Relaxed structures: La3YSc2O9

One point defect at a time was put into La3YSc2O9: O vacancy (site 6 of 9); Sc vacancy (4-fold site). The perfect cell has 45 atoms. Its lattice was held, and the atoms relaxed.

La3YSc2O9 (Cm), relaxed in HSE06:
{"group": "Cm", "cell": {"a": 13.123, "b": 3.855, "c": 9.683, "beta": 113.3}, "sites": [["La", "2a", 0.1791, 0, 0.119], ["La", "2a", 0.3228, 0.5, 0.4727], ["La", "2a", 0.325, 0.5, 0.8908], ["O", "2a", 0.0034, 0, 0.9184], ["O", "2a", 0.005, 0, 0.6483], ["O", "2a", 0.0224, 0, 0.3606], ["O", "2a", 0.144, 0.5, 0.264], ["O", "2a", 0.1519, 0.5, 0.6511], ["O", "2a", 0.1785, 0.5, 0.971], ["O", "2a", 0.318, 0, 0.6651], ["O", "2a", 0.3507, 0, 0.3513], ["O", "2a", 0.3685, 0, 0.0594], ["Sc", "2a", 0.1273, 0, 0.577], ["Sc", "2a", 0.4833, 0, 0.2705], ["Y", "2a", 0.02, 0.5, 0.781]]}

La3YSc2O9 (Cm), relaxed in PBEsol:
{"group": "Cm", "cell": {"a": 12.997, "b": 3.855, "c": 9.441, "beta": 111.81}, "sites": [["La", "2a", 0.1793, 0, 0.1228], ["La", "2a", 0.3239, 0.5, 0.8858], ["La", "2a", 0.3262, 0.5, 0.4769], ["O", "2a", 0.0054, 0, 0.9238], ["O", "2a", 0.0087, 0, 0.6502], ["O", "2a", 0.0132, 0, 0.3538], ["O", "2a", 0.1466, 0.5, 0.274], ["O", "2a", 0.1532, 0.5, 0.6417], ["O", "2a", 0.1786, 0.5, 0.9729], ["O", "2a", 0.3233, 0, 0.6723], ["O", "2a", 0.349, 0, 0.3526], ["O", "2a", 0.3645, 0, 0.0562], ["Sc", "2a", 0.1267, 0, 0.5673], ["Sc", "2a", 0.4789, 0, 0.2666], ["Y", "2a", 0.0225, 0.5, 0.7831]]}

La3YSc2O9 (Cm), relaxed in r2SCAN+rVV10:
{"group": "Cm", "cell": {"a": 13.053, "b": 3.879, "c": 9.476, "beta": 111.92}, "sites": [["La", "2a", 0.1791, 0, 0.1233], ["La", "2a", 0.3239, 0.5, 0.8862], ["La", "2a", 0.325, 0.5, 0.478], ["O", "2a", 0.0051, 0, 0.9238], ["O", "2a", 0.0093, 0, 0.6505], ["O", "2a", 0.0141, 0, 0.3528], ["O", "2a", 0.1461, 0.5, 0.2732], ["O", "2a", 0.1534, 0.5, 0.6376], ["O", "2a", 0.1782, 0.5, 0.972], ["O", "2a", 0.3232, 0, 0.6734], ["O", "2a", 0.35, 0, 0.3547], ["O", "2a", 0.365, 0, 0.0573], ["Sc", "2a", 0.1264, 0, 0.5667], ["Sc", "2a", 0.4794, 0, 0.2676], ["Y", "2a", 0.0219, 0.5, 0.7829]]}

A neutral O vacancy (site 6 of 9) in La3YSc2O9 (Cm), 45-atom cell, relaxed in HSE06:
44
Lattice="6.5221 5.7825 -0.7179 -6.5221 5.7825 0.7179 -2.8343 0 9.259" pbc="T T T"
O -1.878 1.887 0.727
O -1.878 9.678 0.727
O -1.911 5.783 0.752
La 2 3.872 0.857
La 2 7.693 0.857
La -4.581 5.783 1.591
O 1.054 5.783 2.204
O 1.153 2.024 2.288
O 1.153 9.541 2.288
Sc -0.979 1.896 2.509
Sc -1.013 5.783 2.527
Sc -0.979 9.669 2.509
O -0.889 3.82 3.343
O -0.889 7.745 3.343
O -2.929 1.811 3.45
O -2.959 5.783 3.415
O -2.929 9.754 3.45
O -7.146 5.783 3.952
La 2.693 5.783 4.016
La -3.449 3.799 4.512
La -3.449 7.766 4.512
Sc 0.068 3.81 5.124
Sc 0.068 7.755 5.124
O 4.638 5.783 5.261
O 0.461 5.783 5.455
O 2.298 3.72 5.691
O 2.298 7.845 5.691
O 0.046 1.897 5.878
Sc -6.603 5.783 5.869
O 0.046 9.668 5.878
O -1.665 3.964 6.055
O -1.665 7.601 6.055
Y -1.953 1.96 7.209
Y -1.953 9.605 7.209
Y -2.013 5.783 7.324
La 1.723 5.783 7.76
La -4.849 3.84 8.523
O -2.578 3.864 8.534
La -4.849 7.725 8.523
O -2.578 7.701 8.534
O -0.401 5.783 8.701
O -9.096 5.783 9.219
O -6.98 3.856 9.503
O -6.98 7.709 9.503

A neutral O vacancy (site 6 of 9) in La3YSc2O9 (Cm), 45-atom cell, relaxed in PBEsol:
44
Lattice="6.4701 5.7826 -0.6059 -6.4701 5.7826 0.6059 -2.6754 0 9.0539" pbc="T T T"
O -1.884 1.906 0.656
O -1.929 5.783 0.696
O -1.884 9.659 0.656
La 1.994 3.875 0.893
La 1.994 7.69 0.893
La -4.547 5.783 1.544
O 1.185 2.063 2.35
O 1.081 5.783 2.273
O 1.185 9.502 2.35
Sc -0.972 1.909 2.419
Sc -1.018 5.783 2.45
Sc -0.972 9.657 2.419
O -0.914 3.833 3.24
O -0.914 7.733 3.24
O -2.935 5.783 3.35
O -2.861 1.794 3.352
O -2.861 9.771 3.352
O -7.042 5.783 3.67
La 2.768 5.783 4.011
La -3.366 3.785 4.419
La -3.366 7.781 4.419
Sc 0.144 3.805 4.972
Sc 0.144 7.761 4.972
O 4.74 5.783 5.22
O 0.403 5.783 5.468
Sc -6.42 5.783 5.57
O 0.204 1.891 5.705
O 2.384 3.791 5.681
O 2.384 7.774 5.681
O 0.204 9.674 5.705
O -1.566 3.893 5.916
O -1.566 7.672 5.916
Y -1.796 1.931 7.067
Y -1.772 5.783 7.103
Y -1.796 9.634 7.067
La 1.836 5.783 7.61
La -4.668 3.844 8.266
La -4.668 7.721 8.266
O -2.406 3.875 8.368
O -2.406 7.691 8.368
O -0.256 5.783 8.576
O -8.872 5.783 8.952
O -6.79 3.868 9.249
O -6.79 7.697 9.249

A neutral O vacancy (site 6 of 9) in La3YSc2O9 (Cm), 45-atom cell, relaxed in r2SCAN:
44
Lattice="6.5227 5.8185 -0.6635 -6.5227 5.8185 0.6635 -2.7655 0 9.1856" pbc="T T T"
O -1.881 1.913 0.701
O -1.924 5.819 0.736
O -1.881 9.725 0.701
La 2.003 3.898 0.879
La 2.003 7.74 0.879
La -4.584 5.819 1.575
O 1.073 5.819 2.247
O 1.17 2.054 2.321
O 1.17 9.583 2.321
Sc -0.98 1.917 2.479
Sc -1.019 5.819 2.503
Sc -0.98 9.72 2.479
O -0.897 3.854 3.297
O -0.897 7.783 3.297
O -2.904 1.817 3.423
O -2.958 5.819 3.407
O -2.904 9.82 3.423
O -7.125 5.819 3.817
La 2.742 5.819 4.025
La -3.439 3.817 4.488
La -3.439 7.82 4.488
Sc 0.1 3.833 5.064
Sc 0.1 7.805 5.064
O 4.715 5.819 5.257
O 0.4 5.819 5.491
O 2.346 3.795 5.719
Sc -6.537 5.819 5.728
O 2.346 7.843 5.719
O 0.132 1.906 5.784
O 0.132 9.731 5.784
O -1.627 3.94 6.004
O -1.627 7.697 6.004
Y -1.881 1.953 7.157
Y -1.883 5.819 7.221
Y -1.881 9.684 7.157
La 1.792 5.819 7.705
La -4.77 3.867 8.421
La -4.77 7.771 8.421
O -2.497 3.898 8.476
O -2.497 7.739 8.476
O -0.324 5.819 8.664
O -9.016 5.819 9.113
O -6.911 3.887 9.398
O -6.911 7.75 9.398

A neutral O vacancy (site 6 of 9) in La3YSc2O9 (Cm), 45-atom cell, relaxed in r2SCAN+rVV10:
44
Lattice="6.4978 5.8178 -0.614 -6.4978 5.8178 0.614 -2.6954 0 9.0849" pbc="T T T"
O -1.889 1.917 0.667
O -1.929 5.818 0.704
O -1.889 9.718 0.667
La 2.002 3.899 0.896
La 2.002 7.737 0.896
La -4.582 5.818 1.562
O 1.082 5.818 2.267
Sc -0.975 1.923 2.435
O 1.181 2.079 2.359
O 1.181 9.557 2.359
Sc -0.975 9.713 2.435
Sc -1.019 5.818 2.462
O -0.911 3.859 3.243
O -0.911 7.777 3.243
O -2.867 1.809 3.38
O -2.946 5.818 3.372
O -2.867 9.827 3.38
O -7.066 5.818 3.68
La 2.773 5.818 4.02
La -3.395 3.813 4.446
La -3.395 7.823 4.446
Sc 0.141 3.829 4.982
Sc 0.141 7.807 4.982
O 4.761 5.818 5.235
O 0.414 5.818 5.44
Sc -6.453 5.818 5.59
O 0.196 1.905 5.696
O 2.385 3.811 5.705
O 2.385 7.825 5.705
O 0.196 9.731 5.696
O -1.567 3.923 5.943
O -1.567 7.712 5.943
Y -1.815 1.944 7.089
Y -1.805 5.818 7.135
Y -1.815 9.691 7.089
La 1.833 5.818 7.627
La -4.699 3.868 8.299
La -4.699 7.768 8.299
O -2.428 3.896 8.402
O -2.428 7.739 8.402
O -0.267 5.818 8.594
O -8.924 5.818 8.988
O -6.832 3.895 9.281
O -6.832 7.741 9.281

A neutral Sc vacancy (4-fold site) in La3YSc2O9 (Cm), 45-atom cell, spin-polarized, relaxed in HSE06:
44
Lattice="6.5221 5.7825 -0.7179 -6.5221 5.7825 0.7179 -2.8343 0 9.259" pbc="T T T"
O 2.355 5.801 -0.18
O -1.95 2.003 0.743
O -1.868 9.587 0.652
O -1.906 5.813 0.752
La 2.021 7.912 0.85
La 1.967 3.72 0.886
La -4.537 5.828 1.514
O 1.072 9.813 2.138
O 0.969 1.831 2.232
O 5.186 5.705 2.295
Sc -1.032 9.581 2.468
Sc -1.104 1.839 2.551
Sc -1.215 5.822 2.594
O -0.454 7.63 3.128
O -0.889 3.855 3.193
O 0.842 5.166 3.183
O -2.958 9.335 3.419
O -3.076 2.049 3.537
O -3.045 5.859 3.46
La 3.248 5.625 3.743
La -3.919 3.99 4.779
La -3.975 7.649 4.849
Sc 0.083 4.075 5.053
Sc 0.072 7.517 5.073
O 2.456 3.876 5.572
O 0.633 9.358 5.616
O 2.232 7.809 5.745
O 0.225 2.282 5.838
O -1.818 4.027 5.81
O -1.73 7.732 5.85
O 0.185 5.793 6.17
O -4.006 5.886 6.673
O -8.237 5.792 6.897
Y -1.765 2.112 7.022
Y -1.964 9.537 7.151
Y -1.876 5.821 7.274
La 1.702 5.809 7.984
O -2.533 0.061 8.223
O -2.473 3.84 8.437
La -4.809 7.661 8.395
La -4.745 3.936 8.472
O -2.497 7.785 8.477
O -6.92 3.901 9.399
O -6.935 7.743 9.432

A neutral Sc vacancy (4-fold site) in La3YSc2O9 (Cm), 45-atom cell, spin-polarized, relaxed in PBEsol:
44
Lattice="6.4701 5.7826 -0.6059 -6.4701 5.7826 0.6059 -2.6754 0 9.0539" pbc="T T T"
O 2.346 5.811 -0.156
O -1.886 1.97 0.621
O -1.921 5.826 0.707
O -1.878 9.589 0.656
La 1.988 3.746 0.933
La 1.923 7.893 0.917
La -4.479 5.829 1.442
O 1.014 1.856 2.232
O 1.088 9.851 2.201
Sc -1.083 1.872 2.435
O 5.153 5.749 2.354
Sc -1.179 5.84 2.531
Sc -1.025 9.61 2.459
O -0.329 7.64 3.009
O -0.854 3.875 3.084
O 0.937 5.157 3.099
O -3.001 2.122 3.372
O -2.993 5.852 3.389
O -2.89 9.345 3.384
La 3.214 5.731 3.793
La -3.864 3.97 4.706
La -3.896 7.642 4.736
Sc 0.177 4.092 4.911
Sc 0.193 7.56 4.988
O 2.467 7.683 5.543
O 2.523 3.916 5.6
O 0.383 2.273 5.682
O -1.705 4.001 5.657
O -1.688 7.619 5.652
O 0.384 9.371 5.734
O 0.285 5.797 6.026
O -3.903 5.801 6.538
O -8.063 5.802 6.579
Y -1.665 2.089 6.862
Y -1.662 9.524 6.881
Y -1.744 5.802 7.122
La 1.857 5.779 7.781
La -4.614 3.921 8.232
La -4.629 7.695 8.191
O -2.314 3.841 8.273
O -2.324 7.772 8.258
O -8.778 5.818 8.66
O -6.748 3.874 9.196
O -6.75 7.747 9.161

A neutral Sc vacancy (4-fold site) in La3YSc2O9 (Cm), 45-atom cell, spin-polarized, relaxed in r2SCAN:
44
Lattice="6.5227 5.8185 -0.6635 -6.5227 5.8185 0.6635 -2.7655 0 9.1856" pbc="T T T"
O 2.351 5.844 -0.155
O -1.946 2.006 0.718
O -1.911 5.864 0.725
O -1.88 9.646 0.653
La 1.979 3.753 0.914
La 1.984 7.954 0.899
La -4.535 5.87 1.474
O 0.985 1.857 2.244
O 1.083 9.901 2.168
O 5.192 5.751 2.313
Sc -1.104 1.859 2.525
Sc -1.028 9.65 2.46
Sc -1.2 5.867 2.56
O -0.905 3.887 3.142
O -0.399 7.683 3.06
O 0.883 5.211 3.168
O -3.026 5.909 3.43
O -2.93 9.385 3.408
O -3.051 2.085 3.512
La 3.258 5.674 3.776
La -3.9 4.028 4.744
La -3.958 7.697 4.809
Sc 0.116 4.104 4.99
Sc 0.121 7.538 5.018
O 2.529 3.91 5.608
O 0.592 9.389 5.64
O 2.287 7.836 5.73
O 0.288 2.293 5.753
O -1.773 4.049 5.756
O -1.694 7.732 5.767
O 0.234 5.815 6.119
O -3.969 5.889 6.633
O -8.143 5.83 6.751
Y -1.701 2.113 6.954
Y -1.836 9.588 7.046
Y -1.817 5.849 7.228
La 1.778 5.837 7.931
O -2.447 0.065 8.151
La -4.734 7.733 8.303
O -2.398 3.859 8.383
La -4.68 3.958 8.406
O -2.414 7.836 8.4
O -6.863 3.919 9.317
O -6.868 7.794 9.313

A neutral Sc vacancy (4-fold site) in La3YSc2O9 (Cm), 45-atom cell, spin-polarized, relaxed in r2SCAN+rVV10:
44
Lattice="6.4978 5.8178 -0.614 -6.4978 5.8178 0.614 -2.6954 0 9.0849" pbc="T T T"
O 2.335 5.845 -0.134
O -1.885 9.643 0.64
O -1.937 2.002 0.695
O -1.921 5.869 0.694
La 1.979 3.761 0.937
La 1.958 7.943 0.93
La -4.516 5.871 1.43
O 1.002 1.864 2.244
O 1.096 9.911 2.179
O 5.181 5.755 2.32
Sc -1.014 9.651 2.436
Sc -1.089 1.864 2.496
Sc -1.181 5.873 2.51
O -0.351 7.678 2.985
O -0.876 3.9 3.08
O 0.917 5.224 3.128
O -2.995 5.915 3.383
O -2.897 9.386 3.389
O -3.015 2.095 3.476
La 3.266 5.685 3.787
La -3.853 4.037 4.685
La -3.928 7.689 4.751
Sc 0.162 4.105 4.929
Sc 0.158 7.529 4.95
O 2.55 3.927 5.621
O 0.601 9.378 5.6
O 0.336 2.277 5.659
O -1.719 4.045 5.691
O -1.658 7.716 5.688
O 2.321 7.825 5.7
O 0.278 5.818 6.052
O -8.037 5.821 6.619
O -3.917 5.868 6.562
Y -1.644 2.107 6.874
Y -1.762 9.581 6.965
Y -1.762 5.843 7.16
La 1.829 5.831 7.856
O -2.37 0.064 8.057
La -4.666 7.744 8.188
O -2.33 3.859 8.308
La -4.612 3.952 8.301
O -2.349 7.826 8.315
O -6.788 3.908 9.2
O -6.789 7.798 9.177
